Computed properties of ZrZnGe2 (P4/nmm)

This crystal was modelled from ZrAuGe2 (P4/nmm) by replacing Au by Zn.

How was it computed?
Structure relaxed by PBEsol in a DFT program. Relaxed separately: the hybrid HSE06 and the machine-learned potential SevenNet-l3i5.

Computing times, on virtual CPUs of a shared AMD EPYC server
Method | k-points | One run
PBEsol | 9×9×4 | 36 s on 1 CPU
r2SCAN | 9×9×4 | 54 s on 1 CPU
HSE06 | 7×7×3 | 76 s on 2 CPUs
SevenNet-l3i5 | n/a | under 1 s on 1 CPU
One run is the wall time to compute the 8-atom cell from scratch, at fixed geometry with those k-points, plus any analysis of its bands, orbitals and charges, which differs between methods.

In a related crystal, the density of states at E_F still moved on a denser k-mesh. The resistivity is only the part that phonons cause in a perfect, ordered crystal, by the Boltzmann equation with harmonic phonons and no thermal expansion. In tests, half of 74 compounds measured 1.1 to 2 times r2SCAN's value, or 1.2 to 2.1 times PBEsol's, in part from their defects. A quarter measured more, carbides often several times as much, and a few about a third less than was computed. The mean over directions is the inverse of the mean conductivity, and is near a polycrystal's value. HSE06 tends to make a metal's bands too wide and its moments too large, so a GGA is often nearer to measurement. The density of states is a broadened average over interpolated bands, and can be 20% or more from the value at the Fermi level itself.

Where are the atoms?
Tetragonal, P4/nmm (No. 129, origin choice 1), with a = 3.808 Å, c = 9.226 Å
Ge 2b (0, 0, 1/2), 2c (0, 1/2, 0.196)
Zr 2c (1/2, 0, 0.267)
Zn 2a (0, 0, 0)

What does the calculation predict?
Property | PBEsol | HSE06 | SevenNet-l3i5
Formation energy (eV/atom) | −0.522 | −0.490 | −0.460
Volume per atom (Å³) | 16.73 | 17.16 | 17.59
Resistivity from phonons at 300 K (mean over directions), in μΩ cm | 28.9 | n/a | n/a
Bulk modulus (GPa) | 117 | 112 | 110
Density of states at E_F (states/eV per atom) | 0.21 | 0.18 | n/a
Shear modulus (GPa) | 71 | 71 | 36

It has no band gap in PBEsol, and the states at the Fermi level are mainly Zr d and Ge p. It has none in HSE06 either.

What is known of its stability?
At 0 K, PBEsol finds no imaginary vibration in a supercell of 144 atoms.